Relaxed structures: Pb4S3Se

In Pb4S3Se, every Pb atom was replaced by Zn, Ge or Sn. Each began in the structure of Pb4S3Se, and the atoms and the lattice relaxed within its symmetry.

Pb4S3Se (Cmmm), relaxed in PBEsol (VASP):
{"group": "Cmmm", "cell": {"a": 8.418, "b": 11.904, "c": 4.209}, "sites": [["Pb", "4g", 0.2434, 0, 0], ["Pb", "4j", 0, 0.2469, 0.5], ["S", "2d", 0, 0, 0.5], ["S", "4e", 0.25, 0.25, 0], ["Se", "2c", 0, 0.5, 0.5]]}

Zn4S3Se (Cmmm), unstable to distortion according to a learned potential, relaxed in PBEsol (VASP):
{"group": "Cmmm", "cell": {"a": 7.211, "b": 10.188, "c": 3.588}, "sites": [["S", "2d", 0, 0, 0.5], ["S", "4e", 0.25, 0.25, 0], ["Se", "2c", 0, 0.5, 0.5], ["Zn", "4g", 0.2418, 0, 0], ["Zn", "4j", 0, 0.2463, 0.5]]}

Sn4S3Se (Cmmm), unstable to distortion according to a learned potential, relaxed in PBEsol (VASP):
{"group": "Cmmm", "cell": {"a": 8.191, "b": 11.581, "c": 4.096}, "sites": [["S", "2d", 0, 0, 0.5], ["S", "4e", 0.25, 0.25, 0], ["Se", "2c", 0, 0.5, 0.5], ["Sn", "4g", 0.2429, 0, 0], ["Sn", "4j", 0, 0.2467, 0.5]]}

Sn4S3Se (Cmmm), held on the lattice of Pb4S3Se, relaxed in PBEsol (VASP):
{"group": "Cmmm", "cell": {"a": 8.418, "b": 11.904, "c": 4.209}, "sites": [["S", "2d", 0, 0, 0.5], ["S", "4e", 0.25, 0.25, 0], ["Se", "2c", 0, 0.5, 0.5], ["Sn", "4g", 0.2433, 0, 0], ["Sn", "4j", 0, 0.2468, 0.5]]}
